La2CuGaSb (P4/mmm)

La2CuGaSb was modelled from La2CoGaSb (P4/mmm) by replacing Co by Cu.

The geometry is from r2SCAN (our DFT code, 500 eV cutoff) under symmetry constraints. Single-point runs followed with the hybrid HSE06 (our DFT code). Values from PBEsol (our DFT code) and the machine-learned potential MACE-MPA-0 follow a separate relaxation.

Computing times, on virtual CPUs of a shared Intel Xeon server
Method | k-points | One run
r2SCAN (our DFT code) | 8×8×9 | 74 s on 1 CPU
r2SCAN (VASP) | 8×8×9 | not given
PBEsol (our DFT code) | 8×8×9 | 49 s on 1 CPU
r2SCAN+rVV10 (our DFT code) | 8×8×9 | 39 s on 1 CPU
HISS (our DFT code) | 7×7×7 | 52 s on 6 CPUs
HSE06 (our DFT code) | 7×7×7 | 50 s on 6 CPUs
MACE-MPA-0 | n/a | under 1 s on 1 CPU
One run is the wall time to compute the 5-atom cell from scratch, at fixed geometry with those k-points, plus any analysis of its bands, orbitals and charges, which differs between methods.

A machine-learned potential finds that this structure, once disturbed, distorts and gains at least 20 meV per atom. HSE06 tends to make a metal's bands too wide and its moments too large, so a GGA is often nearer to measurement. The density of states is a broadened average over interpolated bands, and can be 20% or more from the value at the Fermi level itself.

The crystal is tetragonal (P4/mmm). Its primitive cell in POSCAR format:
La2CuGaSb
1.0
5.6096 0 0
0 5.6096 0
0 0 4.4586
Cu Ga Sb La
1 1 1 2
Direct
0 0 0.5
0 0 0
0.5 0.5 0
0 0.5 0.5
0.5 0 0.5

At 0 K, PBEsol finds no imaginary vibration at the zone centre, though MACE-MPA-0 finds a vibration that is very soft or unstable.

Property | Method and value
Formation energy (eV/atom) | r2SCAN gives −0.578, PBEsol gives −0.450, MACE-MPA-0 gives −0.470
Volume per atom (Å³) | r2SCAN gives 28.06, PBEsol gives 26.91, MACE-MPA-0 gives 28.23
Bulk modulus (GPa) | PBEsol gives 59, MACE-MPA-0 gives 47
Density of states at E_F (states/eV per atom) | r2SCAN gives 0.61, HSE06 gives 0.52, PBEsol gives 0.70
Shear modulus (GPa) | PBEsol gives 19, MACE-MPA-0 gives 13
Debye temperature from elasticity (K) | PBEsol gives 192, MACE-MPA-0 gives 159
Highest phonon at Γ (cm⁻¹) | PBEsol gives 386, MACE-MPA-0 gives 336

It has no band gap in r2SCAN. It has none in HISS or HSE06 either.